Orthorhombic SnWO5 from first principles

The starting structure is that of Ta2O5 (Pmmn), with Ta replaced by equal parts of Sn and W in one ordered arrangement.

We optimised the atoms and lattice with plane-wave rev-vdW-DF2 in VASP, keeping the symmetry.

Computing times, on virtual CPUs of a shared server
Method | k-points | One run
rev-vdW-DF2 (VASP) | 9×9×3 | 2.3 min on 8 CPUs
One run is the wall time to compute the 14-atom cell from scratch, at fixed geometry with those k-points, plus any analysis of its bands, orbitals and charges, which differs between methods.

The density of states is a broadened average over interpolated bands, and can be 20% or more from the value at the Fermi level itself. The orbitals' densities at the program's own Fermi level add up to more than the rev-vdW-DF2 density of states. Two such values in three are over 10% too low, and some by half. A review of the runs doubts the density of states, as the average over energy may be centred away from the program's own Fermi level.

The crystal is orthorhombic (Pmma). Its primitive cell in extended XYZ format, in Å:
14
Lattice="-3.7216 0 0 0 -3.873 0 0 0 14.4163" pbc="T T T"
O 0 -0.968 8.198
O 0 -2.905 6.219
O 0 -2.905 0.79
O 0 -0.968 13.627
O -1.861 -2.905 12.316
O -1.861 -0.968 2.1
O -1.861 -0.968 6.106
O 0 -0.968 4.062
O 0 -2.905 10.355
O -1.861 -2.905 8.31
Sn 0 -0.968 1.368
Sn 0 -2.905 13.048
W 0 -2.905 8.642
W 0 -0.968 5.775

Property | rev-vdW-DF2
Formation energy (eV/atom) | −1.870
Volume per atom (Å³) | 14.84
Density of states within 0.4 eV of E_F (states/eV per atom) | 0.17

It has no band gap in rev-vdW-DF2, and the states at the Fermi level are mainly O p and W d.